Relaxed structures: Ti4Fe5Ga

In Ti4Fe5Ga, every Fe atom was replaced by Cr or Ni. Each began in the structure of Ti4Fe5Ga, and the atoms and the lattice relaxed within its symmetry.

Ti4Fe5Ga (P4/mmm), relaxed in PBEsol (VASP):
{"group": "P4/mmm", "cell": {"a": 2.914, "c": 14.362}, "sites": [["Fe", "1c", 0.5, 0.5, 0], ["Fe", "2h", 0.5, 0.5, 0.2007], ["Fe", "2h", 0.5, 0.5, 0.4009], ["Ga", "1b", 0, 0, 0.5], ["Ti", "2g", 0, 0, 0.1022], ["Ti", "2g", 0, 0, 0.3065]]}

Ti4Fe5Ga (P4/mmm), relaxed in MS1 (VASP):
{"group": "P4/mmm", "cell": {"a": 2.938, "c": 14.531}, "sites": [["Fe", "1c", 0.5, 0.5, 0], ["Fe", "2h", 0.5, 0.5, 0.201], ["Fe", "2h", 0.5, 0.5, 0.4013], ["Ga", "1b", 0, 0, 0.5], ["Ti", "2g", 0, 0, 0.1019], ["Ti", "2g", 0, 0, 0.3061]]}

Ti4Ni5Ga (P4/mmm), unstable to distortion according to a learned potential, relaxed in PBEsol (VASP):
{"group": "P4/mmm", "cell": {"a": 2.968, "c": 14.616}, "sites": [["Ga", "1b", 0, 0, 0.5], ["Ni", "1c", 0.5, 0.5, 0], ["Ni", "2h", 0.5, 0.5, 0.2064], ["Ni", "2h", 0.5, 0.5, 0.4038], ["Ti", "2g", 0, 0, 0.1014], ["Ti", "2g", 0, 0, 0.3046]]}

Ti4Ni5Ga (P4/mmm), unstable to distortion according to a learned potential, relaxed in MS1 (VASP):
{"group": "P4/mmm", "cell": {"a": 2.985, "c": 14.643}, "sites": [["Ga", "1b", 0, 0, 0.5], ["Ni", "1c", 0.5, 0.5, 0], ["Ni", "2h", 0.5, 0.5, 0.2071], ["Ni", "2h", 0.5, 0.5, 0.4043], ["Ti", "2g", 0, 0, 0.1018], ["Ti", "2g", 0, 0, 0.3057]]}
